Relaxed structures: Cu4Zn

Films of Cu4Zn with (110) faces were cut to different thicknesses. Each has the bulk's composition, and bare surfaces. Indices refer to the conventional cell of the ordered crystal (I4/m). On the cubic axes of the simpler crystal in which Cu and Zn aren't told apart, (110) is of the type {210}. The in-plane lattice was held at the bulk's, and all atoms relaxed.

Cu4Zn (I4/m), relaxed in PBE (VASP):
{"group": "I4/m", "cell": {"a": 5.8, "c": 3.686}, "sites": [["Cu", "8h", 0.0993, 0.3019, 0.5], ["Zn", "2a", 0, 0, 0]]}

The (110) surface of Cu4Zn (I4/m), 4.1 Å film, relaxed in PBE (VASP):
5
Lattice="3.6857 0 0 -1.8429 4.101 0 0 0 16.2937" pbc="T T F"
Cu 1.843 3.277 6.681
Cu 0 1.676 7.287
Zn 1.843 0 8.147
Cu 1.843 2.425 9.007
Cu 0 0.824 9.613

The (110) surface of Cu4Zn (I4/m), 8.2 Å film, relaxed in PBE (VASP):
10
Lattice="3.6857 0 0 -1.8429 4.101 0 0 0 20.3978" pbc="T T F"
Cu 1.843 3.197 6.652
Cu 0 1.617 7.349
Zn 1.843 0.013 8.072
Cu 1.843 2.422 8.993
Cu 0 0.811 9.826
Cu 0 3.29 10.572
Cu 1.843 1.679 11.405
Zn 1.843 4.088 12.326
Cu 0 2.484 13.049
Cu 1.843 0.904 13.745

The (110) surface of Cu4Zn (I4/m), 12.3 Å film, relaxed in PBE (VASP):
15
Lattice="3.6857 0 0 -1.8429 4.101 0 0 0 24.5019" pbc="T T F"
Cu 1.843 3.201 6.656
Cu 0 1.62 7.33
Zn 1.843 0.017 8.075
Cu 1.843 2.421 8.997
Cu 0 0.808 9.802
Cu 0 3.267 10.583
Cu 1.843 1.643 11.431
Zn 0 0 12.251
Cu 0 2.458 13.07
Cu 1.843 0.834 13.919
Cu 1.843 3.293 14.7
Cu 0 1.68 15.505
Zn 0 4.084 16.427
Cu 1.843 2.481 17.172
Cu 0 0.9 17.846
